Relaxed structures: InGa2Al3N6

One point defect at a time was put into InGa2Al3N6: Ga vacancy (site 1 of 2); Ga vacancy (site 2 of 2); In-on-Ga antisite (site 2 of 2). The perfect cell has 36 atoms. Its lattice was held, and the atoms relaxed.

InGa2Al3N6 (P3m1), relaxed in PBEsol (VASP):
{"group": "P3m1", "cell": {"a": 3.199, "c": 15.643}, "sites": [["Al", "1b", "1/3", "2/3", 0.328], ["Al", "1c", "2/3", "1/3", 0.1701], ["Al", "1c", "2/3", "1/3", 0.4854], ["Ga", "1b", "1/3", "2/3", 0.0088], ["Ga", "1c", "2/3", "1/3", 0.8433], ["In", "1b", "1/3", "2/3", 0.6641], ["N", "1b", "1/3", "2/3", 0.1339], ["N", "1b", "1/3", "2/3", 0.4488], ["N", "1b", "1/3", "2/3", 0.8031], ["N", "1c", "2/3", "1/3", 0.2911], ["N", "1c", "2/3", "1/3", 0.6052], ["N", "1c", "2/3", "1/3", 0.9682]]}

A neutral Ga vacancy (site 1 of 2) in InGa2Al3N6 (P3m1), 36-atom cell, spin-polarized, relaxed in PBEsol (VASP):
{"group": "P31m", "cell": {"a": 5.541, "c": 15.643}, "sites": [["Al", "1a", 0, 0, 0.1681], ["Al", "1a", 0, 0, 0.4838], ["Al", "2b", "1/3", "2/3", 0.1704], ["Al", "2b", "1/3", "2/3", 0.4831], ["Al", "3c", 0, 0.6677, 0.3267], ["Ga", "2b", "1/3", "2/3", 0.8463], ["Ga", "3c", 0, 0.6649, 0.0089], ["In", "3c", 0, 0.6662, 0.6655], ["N", "1a", 0, 0, 0.2901], ["N", "1a", 0, 0, 0.6049], ["N", "1a", 0, 0, 0.9834], ["N", "2b", "1/3", "2/3", 0.2916], ["N", "2b", "1/3", "2/3", 0.6031], ["N", "2b", "1/3", "2/3", 0.9698], ["N", "3c", 0, 0.6253, 0.7983], ["N", "3c", 0, 0.6641, 0.1354], ["N", "3c", 0, 0.6675, 0.4478]]}

A neutral Ga vacancy (site 2 of 2) in InGa2Al3N6 (P3m1), 36-atom cell, spin-polarized, relaxed in PBEsol (VASP):
{"group": "P31m", "cell": {"a": 5.541, "c": 15.643}, "sites": [["Al", "1a", 0, 0, 0.3253], ["Al", "2b", "1/3", "2/3", 0.3278], ["Al", "3c", 0, 0.3318, 0.4835], ["Al", "3c", 0, 0.3343, 0.1702], ["Ga", "2b", "1/3", "2/3", 0.0122], ["Ga", "3c", 0, 0.3344, 0.8436], ["In", "1a", 0, 0, 0.666], ["In", "2b", "1/3", "2/3", 0.6632], ["N", "1a", 0, 0, 0.1481], ["N", "1a", 0, 0, 0.4473], ["N", "1a", 0, 0, 0.804], ["N", "2b", "1/3", "2/3", 0.1358], ["N", "2b", "1/3", "2/3", 0.449], ["N", "2b", "1/3", "2/3", 0.8001], ["N", "3c", 0, 0.3309, 0.604], ["N", "3c", 0, 0.3359, 0.2924], ["N", "3c", 0, 0.3734, 0.9643]]}

A neutral In-on-Ga antisite (site 2 of 2) in InGa2Al3N6 (P3m1), 36-atom cell, relaxed in PBEsol (VASP):
{"group": "P31m", "cell": {"a": 5.541, "c": 15.643}, "sites": [["Al", "1a", 0, 0, 0.3279], ["Al", "2b", "1/3", "2/3", 0.3303], ["Al", "3c", 0, 0.3317, 0.4855], ["Al", "3c", 0, 0.3359, 0.1731], ["Ga", "2b", "1/3", "2/3", 0.0089], ["Ga", "3c", 0, 0.3395, 0.8405], ["In", "1a", 0, 0, 0.0069], ["In", "1a", 0, 0, 0.6659], ["In", "2b", "1/3", "2/3", 0.6612], ["N", "1a", 0, 0, 0.1433], ["N", "1a", 0, 0, 0.4484], ["N", "1a", 0, 0, 0.8051], ["N", "2b", "1/3", "2/3", 0.1346], ["N", "2b", "1/3", "2/3", 0.4503], ["N", "2b", "1/3", "2/3", 0.7991], ["N", "3c", 0, 0.3296, 0.6047], ["N", "3c", 0, 0.3361, 0.2934], ["N", "3c", 0, 0.36, 0.9641]]}
